Cubic W2MnNi3Ga2 from first principles

The starting structure is that of V2MnCo3Ga2 (Pn-3m), with Co replaced by Ni, and V replaced by W.

VASP relaxed the atoms and the lattice in PBE, with PBE PAW potentials (Mn_pv, Ni_pv, Ga_d, W_sv), a 520 eV cutoff, Gaussian smearing of 0.1 eV and 5×5×5 k-points along the computed cell's own vectors. The spins are collinear and spin–orbit coupling is left out, so no moment has an orbital part. An atom's moment is the part within a sphere round it, so the atoms' moments needn't add up to the cell's. In a test, such moments on V to Ni lay typically 0.2 to 0.4 μB from measured ordered moments. In a test, a search of spin orders like the one below ended with antiparallel spins for three in four known antiferromagnets, and with parallel ones for seven in eight ferromagnets.

Computing times, on virtual CPUs of a shared Intel Xeon server
Method | k-points | Work | Runs | Total CPU time
PBE (VASP) | 5×5×5 | 1 cell of 16 atoms, relaxed | 5 | 1.9 h
A total includes any relaxation, mostly from another method's geometry, and further runs for band edges, spin states, other properties or references, whose cells and meshes can differ.

The PBE formation energy is against the pure elements, each relaxed by the same method, and has no fitted corrections. In a test on known compounds, such values lay typically 0.05 eV per atom from measured enthalpies, and over 0.18 in one case of ten. It doesn't show whether the crystal is stable against other compounds.

Property | Method and value
Net spin moment of the 16-atom cell | PBE gives 0.00 μB
Formation energy | PBE gives 0.007 eV/atom
Volume | PBE gives 12.95 Å³ per atom

In PBE the state given has antiparallel spins that cancel, and no gap or one of under 0.1 eV. Its spins started with sizes of 4 μB on Mn. The crystal was first relaxed from a start with parallel spins, and one other pattern of signs was then tried at that geometry. That lay 24 meV per atom of Mn below the first state, so it was relaxed in its turn and is the one given. The first had parallel spins, with a net moment of 2.52 μB for this cell. An order that wasn't tried may lie lower. The relaxation kept the symmetry of the atoms and their starting spins. Any distortions of under 0.02 Å were then averaged out.

The crystal is cubic (Pn-3m). Its 16-atom cell in fractional coordinates:
a, b, c = 5.917, 5.917, 5.917 Å; α, β, γ = 90°, 90°, 90°
Mn 0 0 0
Mn 0.5 0.5 0.5
Ni 0.5 0.5 0
Ni 0.5 0 0.5
Ni 0 0.5 0.5
Ni 0.5 0 0
Ni 0 0.5 0
Ni 0 0 0.5
Ga 0.75 0.75 0.75
Ga 0.25 0.25 0.75
Ga 0.25 0.75 0.25
Ga 0.75 0.25 0.25
W 0.25 0.25 0.25
W 0.75 0.75 0.25
W 0.25 0.75 0.75
W 0.75 0.25 0.75

Spin moments in μB, in the same order of atoms:
PBE: 0.93 −0.93 −0.05 −0.05 −0.05 0.05 0.05 0.05 0.00 0.00 0.00 0.00 0.00 0.00 0.00 0.00